Relaxed structures from a DFT study of As on Ca's site in CaF2 (Fm-3m)

They can include metastable forms and reference structures, such as a clean host or a free molecule. Learned potentials proposed many of the starting structures, and made any amorphous part.

A periodic cell (AsCa19F40, charge +1), relaxed in r2SCAN:
60
Lattice="-2.7192 5.4383 8.1575 8.1575 5.4383 2.7192 -8.1575 5.4383 -2.7192" pbc="T T T"
F -4.159 4.058 -1.337
F -6.763 6.802 -1.333
Ca -2.704 2.713 0.021
Ca 0.001 5.446 0.001
Ca -5.424 5.472 0.029
Ca -2.773 8.095 -0.007
As 0.001 10.641 0.001
F -1.208 9.611 1.207
F 1.206 9.61 1.21
F 1.39 4.105 1.341
F -4.072 4.084 1.395
F -1.34 4.106 1.39
F -6.799 6.797 1.375
F -4.077 6.792 1.369
F 4.08 6.777 1.363
F -1.369 6.85 1.364
F 1.364 6.851 1.37
F -3.997 9.504 1.359
Ca 0.021 2.714 2.705
Ca -2.717 5.423 2.745
Ca 2.745 5.423 2.718
Ca -5.437 8.161 2.72
Ca -2.747 10.91 2.733
Ca -0.007 8.094 2.775
F -1.381 9.496 3.999
F 1.36 9.505 3.998
F 1.396 4.085 4.073
F -4.077 6.796 4.065
F -1.362 6.777 4.08
F 1.369 6.792 4.078
F 4.064 6.797 4.078
F 6.772 6.803 4.114
F -6.878 9.504 4.08
F -4.112 9.522 4.086
F -4.086 12.23 4.08
F -1.355 12.216 4.08
F -1.337 4.057 4.16
F -9.665 9.611 4.234
Ca 0.03 5.471 5.426
Ca 2.72 8.161 5.439
Ca -5.462 10.861 5.441
Ca -0.001 10.861 5.414
Ca -2.71 13.532 5.385
Ca -2.738 8.151 5.454
F -4.112 6.802 6.773
F -1.332 6.803 6.764
F 1.376 6.797 6.8
F -4.107 9.543 6.817
F -1.377 9.544 6.769
F 1.354 9.522 6.763
F -6.797 12.215 6.795
F 1.36 12.23 6.79
F -4.081 12.288 6.789
F -1.349 12.289 6.795
F 4.081 9.504 6.88
Ca -0.014 8.151 8.138
Ca 2.706 10.909 8.13
Ca 0.056 13.533 8.166
F 1.441 9.496 9.496
F 4.235 9.61 9.668

A periodic cell (AsCa19F40, charge +1), relaxed in HSE06:
60
Lattice="-2.7192 5.4383 8.1575 8.1575 5.4383 2.7192 -8.1575 5.4383 -2.7192" pbc="T T T"
F -6.755 6.834 -1.368
F -4.059 4.079 -1.339
F -4.06 6.795 -1.339
Ca -5.465 5.437 -0.006
Ca 0.013 5.439 0.006
Ca -2.735 2.765 0.072
Ca -2.737 8.113 0.072
F 1.402 4.098 1.346
F 1.4 6.78 1.345
F -1.392 9.476 1.345
F -4.081 4.09 1.406
F -1.344 4.101 1.387
F -6.809 6.797 1.361
F -4.08 6.788 1.406
F -1.345 6.773 1.387
F -4.1 9.508 1.351
F 1.403 9.484 1.351
Ca 0.014 2.692 2.684
Ca 2.748 5.441 2.712
Ca -5.461 8.156 2.71
Ca 0.015 8.186 2.683
Ca -2.712 10.876 2.659
Ca -2.714 5.438 2.756
F -1.355 4.064 4.142
F 1.366 4.077 4.055
F -4.087 6.811 4.148
F -1.354 6.818 4.142
F 1.366 6.796 4.054
F 4.06 6.811 4.073
F 6.766 6.835 4.062
F -6.888 9.515 4.073
F -4.121 9.529 4.065
F -1.376 9.534 4.056
F 1.347 9.516 4.081
F -4.118 12.223 4.066
F -1.374 12.224 4.054
F -9.676 9.676 4.168
Ca 0.067 5.439 5.352
Ca -2.725 8.246 5.363
Ca 2.693 8.158 5.429
Ca -5.468 10.877 5.441
Ca -0.004 10.878 5.417
Ca -2.723 13.51 5.364
F 1.271 6.804 6.79
F -4.079 9.47 6.795
F -1.354 9.459 6.783
F 1.348 9.523 6.796
F 1.349 12.236 6.796
F -4.079 12.286 6.797
F -1.354 12.291 6.782
F -3.907 6.64 6.886
F -1.518 6.636 6.888
F 4.068 9.5 6.866
As -2.714 5.438 7.875
Ca 2.665 10.877 8.089
Ca 0.033 8.178 8.211
Ca 0.031 13.575 8.213
F 1.463 9.508 9.512
F 1.465 12.245 9.513
F 4.248 9.677 9.605

A periodic cell (AsCa19F40, charge +1), relaxed in DD-RSH-CAM:
60
Lattice="-2.7192 5.4383 8.1575 8.1575 5.4383 2.7192 -8.1575 5.4383 -2.7192" pbc="T T T"
F -4.19 4.045 -1.328
F -6.693 6.858 -1.264
Ca -2.702 2.703 0.031
Ca -5.417 5.481 0.046
Ca 0.001 5.457 0.001
Ca -2.797 8.066 -0.014
As 0.003 10.523 0.001
F -1.164 9.62 1.153
F 1.151 9.615 1.164
F 1.405 4.129 1.326
F -4.065 4.084 1.418
F -1.324 4.132 1.404
F -6.794 6.788 1.406
F -4.082 6.788 1.359
F 4.055 6.756 1.36
F -1.375 6.874 1.356
F 1.357 6.872 1.377
F -3.969 9.496 1.356
Ca 0.029 2.703 2.704
Ca 2.753 5.417 2.715
Ca -5.437 8.162 2.72
Ca -2.763 10.92 2.741
Ca -2.713 5.419 2.753
Ca -0.016 8.065 2.799
F -4.08 6.787 4.033
F -1.388 9.485 3.967
F 1.356 9.495 3.969
F 1.418 4.083 4.066
F -1.358 6.756 4.056
F 1.36 6.788 4.084
F 4.032 6.788 4.082
F -6.905 9.496 4.083
F -4.135 9.522 4.093
F -4.077 12.227 4.075
F -1.359 12.195 4.103
F -1.329 4.046 4.191
F 6.702 6.862 4.186
F -9.709 9.619 4.286
Ca 0.046 5.481 5.419
Ca 2.72 8.163 5.439
Ca -5.47 10.855 5.444
Ca -0.004 10.856 5.406
Ca -2.702 13.503 5.36
Ca -2.747 8.142 5.454
F -4.184 6.861 6.702
F -1.262 6.861 6.692
F 1.347 9.522 6.741
F 1.408 6.788 6.797
F -4.122 9.569 6.833
F -1.393 9.57 6.755
F -6.773 12.195 6.799
F 1.365 12.227 6.8
F -4.075 12.312 6.782
F -1.342 12.312 6.803
F 4.084 9.495 6.908
Ca -0.016 8.14 8.128
Ca 2.7 10.92 8.113
Ca 0.08 13.505 8.173
F 1.473 9.483 9.487
F 4.291 9.616 9.714

A periodic cell (AsCa19F40, charge +1), relaxed in r2SCAN:
60
Lattice="-2.7192 5.4383 8.1575 8.1575 5.4383 2.7192 -8.1575 5.4383 -2.7192" pbc="T T T"
F -6.79 6.771 -1.358
F -4.081 6.782 -1.356
F -4.152 4.056 -1.336
Ca -2.696 2.704 0.02
Ca 0.001 5.435 0.001
Ca -5.426 5.468 0.025
Ca -2.77 8.104 -0.004
As 0.002 10.665 0.001
F -1.211 9.627 1.21
F 1.21 9.626 1.213
F 1.394 4.102 1.348
F -4.068 4.084 1.393
F -1.346 4.102 1.393
F -6.794 6.799 1.368
F -4.077 6.793 1.366
F -1.365 6.854 1.363
F 1.364 6.855 1.367
F -4 9.505 1.36
Ca 0.019 2.705 2.697
Ca 2.751 5.431 2.72
Ca -5.438 8.162 2.72
Ca -2.743 10.907 2.731
Ca -2.718 5.429 2.751
Ca -0.004 8.104 2.772
F -1.383 9.494 4.005
F 1.36 9.506 4.001
F 1.394 4.084 4.069
F -4.081 6.799 4.072
F -1.356 6.782 4.083
F 1.366 6.793 4.079
F 4.072 6.799 4.083
F 6.799 6.77 4.086
F -6.876 9.504 4.079
F -4.111 9.521 4.09
F -4.083 12.23 4.08
F -1.361 12.22 4.077
F -1.335 4.055 4.154
F -9.663 9.627 4.229
Ca 0.025 5.468 5.427
Ca 2.72 8.162 5.439
Ca -5.469 10.869 5.438
Ca 0.001 10.868 5.408
Ca -2.713 13.542 5.386
Ca -2.736 8.142 5.462
F -4.084 6.769 6.799
F -1.358 6.77 6.792
F 1.368 6.799 6.795
F -4.112 9.539 6.81
F -1.371 9.54 6.765
F 1.35 9.522 6.765
F 1.36 12.231 6.793
F -4.08 12.292 6.793
F -1.353 12.293 6.795
F 4.08 9.505 6.877
Ca -0.022 8.143 8.139
Ca 2.709 10.905 8.134
Ca 0.052 13.543 8.163
F 1.435 9.494 9.495
F 1.364 12.221 9.514
F 4.231 9.626 9.666

A periodic cell (AsCa19F40, charge -4, atomic moments summing to 0.5 μB), relaxed in r2SCAN:
60
Lattice="-2.7192 5.4383 8.1575 8.1575 5.4383 2.7192 -8.1575 5.4383 -2.7192" pbc="T T T"
F -3.986 4.135 -1.318
F -3.987 6.742 -1.319
F -6.629 6.929 -1.219
Ca -2.618 2.557 -0.105
Ca -2.618 8.319 -0.105
Ca -5.413 5.438 -0.008
Ca 0.087 5.438 0.084
F -4.051 4.033 1.282
F -1.323 4.088 1.308
F -4.051 6.841 1.282
F -1.323 6.79 1.308
F -6.763 6.777 1.426
F -4.131 9.538 1.415
F 1.319 4.105 1.501
F 3.89 4.145 1.472
F 3.889 6.732 1.474
F 1.319 6.77 1.501
F 1.531 9.384 1.501
F -1.546 9.289 1.708
Ca -2.646 5.438 2.577
Ca 0.032 2.695 2.772
Ca 2.661 5.437 2.839
Ca -5.372 8.161 2.807
Ca 0.032 8.18 2.771
Ca -2.668 10.876 2.761
F -9.108 9.204 3.847
F -3.978 6.726 3.853
F -1.33 4.111 3.99
F -1.33 6.763 3.989
F 4.025 6.774 4.136
F -3.954 9.531 4.091
F 1.394 9.537 4.146
F -6.622 9.575 4.134
F -3.953 12.221 4.093
F 1.358 4.054 4.184
F 1.357 6.822 4.183
F -1.316 9.492 4.266
F -1.315 12.259 4.266
F 6.607 7.03 4.429
Ca 0 5.438 5.484
Ca -2.783 7.978 5.505
Ca 2.786 8.152 5.526
Ca -5.277 10.876 5.521
Ca -0.038 10.876 5.516
Ca -2.782 13.774 5.506
F -5.099 7.75 5.751
F -0.949 7.114 6.562
F 4.181 9.587 6.572
F 1.348 9.534 6.754
F 1.347 12.217 6.754
F 1.536 6.737 6.854
F -3.884 9.558 6.881
F -3.886 12.194 6.882
F -1.261 9.577 6.983
F -1.263 12.178 6.981
Ca 2.668 10.875 8.093
Ca 0.123 8.132 8.22
Ca 0.124 13.62 8.22
F 3.061 8.565 8.472
As 4.618 10.878 9.977

A periodic cell (AsCa19F40, charge +1), relaxed in DD-RSH-CAM:
60
Lattice="-2.7192 5.4383 8.1575 8.1575 5.4383 2.7192 -8.1575 5.4383 -2.7192" pbc="T T T"
F -4.037 4.083 -1.34
F -4.038 6.791 -1.34
F -6.694 6.89 -1.323
Ca -5.473 5.437 -0.006
Ca 0.019 5.439 0.01
Ca -2.748 2.784 0.092
Ca -2.75 8.096 0.093
F 1.411 4.113 1.34
F 1.408 6.764 1.338
F -4.125 9.507 1.346
F -4.086 4.092 1.415
F -1.341 4.116 1.385
F -6.814 6.795 1.376
F -4.084 6.785 1.414
F -1.342 6.759 1.385
F -1.45 9.42 1.385
F 1.463 9.428 1.395
Ca -2.714 10.875 2.644
Ca 0.015 2.687 2.676
Ca 2.747 5.443 2.711
Ca -5.469 8.157 2.704
Ca 0.017 8.191 2.676
Ca -2.71 5.438 2.755
F 1.359 6.796 4.05
F -1.36 4.066 4.148
F 1.359 4.077 4.051
F -1.358 6.82 4.147
F 4.036 6.814 4.069
F 6.707 6.893 4.102
F -6.905 9.514 4.071
F -4.13 9.531 4.06
F -1.378 9.544 4.065
F 1.339 9.517 4.096
F -4.126 12.223 4.06
F -1.375 12.217 4.061
F -4.087 6.813 4.152
F -9.71 9.715 4.156
Ca 0.081 5.44 5.33
Ca -2.726 8.269 5.339
Ca -2.722 13.488 5.34
Ca 2.682 8.158 5.423
Ca -5.471 10.876 5.44
Ca -0.004 10.878 5.416
F 1.254 6.805 6.788
F -1.352 9.447 6.782
F -4.072 9.46 6.791
F 1.349 9.526 6.801
F 1.351 12.235 6.801
F -4.071 12.296 6.793
F -1.351 12.304 6.78
F -3.865 6.6 6.868
F -1.552 6.599 6.876
F 4.066 9.497 6.871
As -2.712 5.437 7.772
Ca 2.654 10.877 8.07
Ca 0.052 8.192 8.231
Ca 0.049 13.56 8.234
F 1.486 9.51 9.512
F 1.489 12.244 9.514
F 4.289 9.713 9.589

A periodic cell (AsCa19F40, atomic moments summing to 0.6 μB), relaxed in r2SCAN:
60
Lattice="-2.7192 5.4383 8.1575 8.1575 5.4383 2.7192 -8.1575 5.4383 -2.7192" pbc="T T T"
F -6.944 6.751 -1.506
F -4.153 4.073 -1.341
F -4.147 6.803 -1.34
Ca -2.739 2.737 0.039
Ca -5.461 5.44 -0.017
Ca -0.004 5.438 0.002
Ca -2.734 8.134 0.042
As 0.006 10.87 0.007
F 1.199 9.559 1.204
F -1.356 4.125 1.339
F -1.357 6.746 1.34
F -6.788 6.8 1.297
F -4.141 9.517 1.338
F -4.1 4.094 1.378
F 1.385 4.053 1.369
F -4.096 6.777 1.376
F 1.385 6.824 1.371
F -1.534 9.347 1.531
Ca -0.037 2.738 2.725
Ca -2.732 5.435 2.726
Ca 2.714 5.436 2.718
Ca -0.043 8.128 2.728
Ca -5.435 8.17 2.717
Ca -2.733 10.87 2.737
F -9.342 9.351 3.913
F -1.386 4.087 4.025
F -1.391 6.787 4.025
F 1.367 9.51 4.008
F 1.338 4.076 4.08
F -4.086 6.801 4.143
F 1.339 6.801 4.077
F 4.015 6.796 4.063
F -6.735 9.514 4.099
F -4.063 9.512 4.083
F -1.329 9.52 4.138
F -4.059 12.242 4.081
F -1.335 12.225 4.137
F 6.622 6.961 4.247
Ca 0.013 5.442 5.43
Ca 2.715 8.143 5.441
Ca -2.684 8.183 5.433
Ca -5.434 10.876 5.445
Ca 0.012 10.874 5.433
Ca -2.681 13.571 5.44
F -1.188 6.967 6.631
F 1.423 6.797 6.822
F -4.106 9.49 6.792
F 1.377 9.53 6.782
F -1.366 9.565 6.824
F -1.363 12.183 6.823
F 1.379 12.221 6.782
F -4.106 12.259 6.791
F -3.938 6.757 6.94
F 4.071 9.51 6.867
Ca 0.016 8.176 8.117
Ca 0.017 13.573 8.118
Ca 2.744 10.877 8.178
F 1.428 9.51 9.501
F 1.422 12.238 9.501
F 4.23 9.557 9.674

A periodic cell (AsCa19F40, atomic moments summing to 0.6 μB), relaxed in r2SCAN:
60
Lattice="-2.7192 5.4383 8.1575 8.1575 5.4383 2.7192 -8.1575 5.4383 -2.7192" pbc="T T T"
F -6.844 6.643 -1.496
F -4.121 6.795 -1.349
Ca -2.73 2.722 -0.029
Ca -5.427 5.393 0.012
Ca -0.002 5.437 0.001
Ca -2.759 8.135 0.042
As -0.006 10.868 -0.002
F -1.38 6.7 1.333
F -6.801 6.795 1.303
F -1.359 3.982 1.382
F 1.374 3.988 1.366
F -4.07 4.067 1.376
F 1.331 6.713 1.352
F -4.098 6.779 1.361
F 4.013 6.788 1.373
F -4.159 9.515 1.354
F -1.543 9.324 1.531
F 1.525 9.331 1.531
Ca 0.003 2.696 2.712
Ca -2.719 5.422 2.726
Ca 2.708 5.421 2.715
Ca -0.007 8.135 2.731
Ca -5.46 8.154 2.714
Ca -2.745 10.831 2.73
F 6.838 6.626 3.932
F -4.079 6.791 4.018
F -1.367 6.777 4.027
F -1.367 12.245 4.022
F -1.354 4.064 4.134
F 1.322 4.07 4.065
F 1.387 6.798 4.082
F 4.115 6.796 4.089
F -6.84 9.516 4.072
F -4.111 9.514 4.078
F -1.357 9.534 4.133
F 1.356 9.52 4.141
F -4.042 12.241 4.093
F -9.567 9.676 4.221
Ca 0.022 5.479 5.428
Ca -2.716 8.176 5.43
Ca 2.736 8.158 5.448
Ca -5.43 10.893 5.445
Ca -0.004 10.886 5.435
Ca -2.72 13.61 5.441
F -4.249 6.982 6.627
F -1.18 6.985 6.628
F 1.436 6.797 6.805
F -6.737 9.524 6.788
F 1.373 9.532 6.802
F -4.055 9.602 6.808
F -1.345 9.609 6.827
F 1.346 12.246 6.786
F -4.095 12.333 6.793
F -1.363 12.327 6.777
F 4.077 9.517 6.867
Ca 0.033 8.172 8.123
Ca 2.7 10.923 8.146
Ca 0.007 13.59 8.19
F 1.404 9.516 9.51
F 4.126 9.686 9.673

A periodic cell (AsCa19F40, charge -4, atomic moments summing to 0.5 μB), relaxed in r2SCAN:
60
Lattice="-2.7192 5.4383 8.1575 8.1575 5.4383 2.7192 -8.1575 5.4383 -2.7192" pbc="T T T"
F -6.609 7.086 -0.993
Ca -2.776 2.69 0.009
Ca -5.506 5.439 -0.027
Ca -2.775 8.188 0.009
Ca -0.089 5.438 0.071
F -4.186 4.055 1.333
F -1.498 4.101 1.313
F -4.186 6.822 1.333
F -1.498 6.778 1.313
F 1.19 4.125 1.419
F 3.888 4.054 1.388
F 1.19 6.75 1.418
F 3.887 6.825 1.386
F -4.16 9.534 1.385
F -6.851 6.738 1.512
F -1.506 9.396 1.495
F 1.553 9.226 1.729
Ca -2.848 5.439 2.653
Ca 2.635 5.439 2.665
Ca -2.718 10.877 2.723
Ca -0.075 2.695 2.821
Ca -5.544 8.157 2.769
Ca -0.075 8.181 2.819
F -8.468 8.555 3.034
F -1.487 4.143 3.877
F -1.486 6.733 3.879
F 1.392 4.094 4.037
F -4.152 6.778 4.002
F 1.392 6.784 4.036
F 3.997 6.78 4.104
F -4.002 9.471 4.1
F -1.409 9.571 4.148
F -1.409 12.181 4.149
F -4.003 12.284 4.099
F 6.649 6.923 4.217
F -6.581 9.589 4.162
F 1.306 9.578 4.231
Ca 0.059 5.44 5.372
Ca -2.621 7.991 5.524
Ca 2.612 8.159 5.488
Ca -5.31 10.877 5.496
Ca -2.621 13.761 5.523
Ca -0.087 10.876 5.571
F -0.309 7.762 5.752
F -4.43 7.032 6.589
F 4.005 9.539 6.719
F -6.732 9.549 6.81
F -4.046 9.526 6.827
F -6.733 12.207 6.809
F -4.046 12.226 6.828
F 1.576 6.724 6.879
F 1.33 9.533 6.912
F 1.331 12.22 6.911
F -1.462 9.559 6.957
F -1.461 12.193 6.956
As -1.833 5.434 7.3
Ca -0.089 7.969 8.073
Ca -0.089 13.783 8.073
Ca 2.675 10.877 8.196
F 3.725 9.278 9.302
